Hexagonal BaPtS from first principles

BaPtS was derived from BaPtTe (P63/mmc) by replacing Te by S.

r2SCAN: meta-GGA DFT (VASP), gave the structure
HSE06: hybrid DFT (VASP), at the r2SCAN geometry
PBEsol: plane-wave DFT (Quantum ESPRESSO), relaxed for itself
PET-OMAD-S: machine-learned potential, relaxed for itself

Computing times, on virtual CPUs of a shared Intel Xeon server
Method | k-points | One run
r2SCAN (VASP) | 10×10×4 | not given
r2SCAN (GPAW) | 10×10×4 | 2.7 min on 4 CPUs
PBEsol (Quantum ESPRESSO) | 10×10×4 | not given
mTASK (VASP) | 10×10×4 | not given
HSE06 (VASP) | 10×10×4 | not given
PET-OMAD-S | n/a | under 1 s on 1 CPU
One run is the wall time to compute the 6-atom cell from scratch, at fixed geometry with those k-points, plus any analysis of its bands, orbitals and charges, which differs between methods. HSE06 (VASP) takes its exact exchange from every second k-point along each axis.

A machine-learned potential finds that this structure, once disturbed, distorts and gains at least 73 meV per atom. The formation energy's elemental references include the S8 molecule. HSE06 tends to make a metal's bands too wide and its moments too large, so a GGA is often nearer to measurement. The density of states is a broadened average over interpolated bands, and can be 20% or more from the value at the Fermi level itself.

data_BaPtS
_symmetry_space_group_name_H-M 'P63/mmc'
_symmetry_Int_Tables_number 194
_cell_length_a 4.322
_cell_length_b 4.322
_cell_length_c 8.789
_cell_angle_alpha 90
_cell_angle_beta 90
_cell_angle_gamma 120
loop_
_atom_site_label
_atom_site_fract_x
_atom_site_fract_y
_atom_site_fract_z
S1 0.6667 0.3333 0.25
Ba1 0 0 0
Pt1 0.3333 0.6667 0.25

At 0 K, PBEsol finds no imaginary vibration at the zone centre.

Property | r2SCAN | HSE06 | PBEsol | PET-OMAD-S
Formation energy (eV/atom) | −1.325 | n/a | −1.172 | −1.175
Volume per atom (Å³) | 23.69 | n/a | 22.92 | 22.88
Bulk modulus (GPa) | n/a | n/a | 81 | 80
Density of states at E_F (states/eV per atom) | 0.11 | 0.04 | 0.16 | n/a
Highest phonon at Γ (cm⁻¹) | n/a | n/a | 165 | 189

It has no band gap in r2SCAN. It has none in HSE06 either.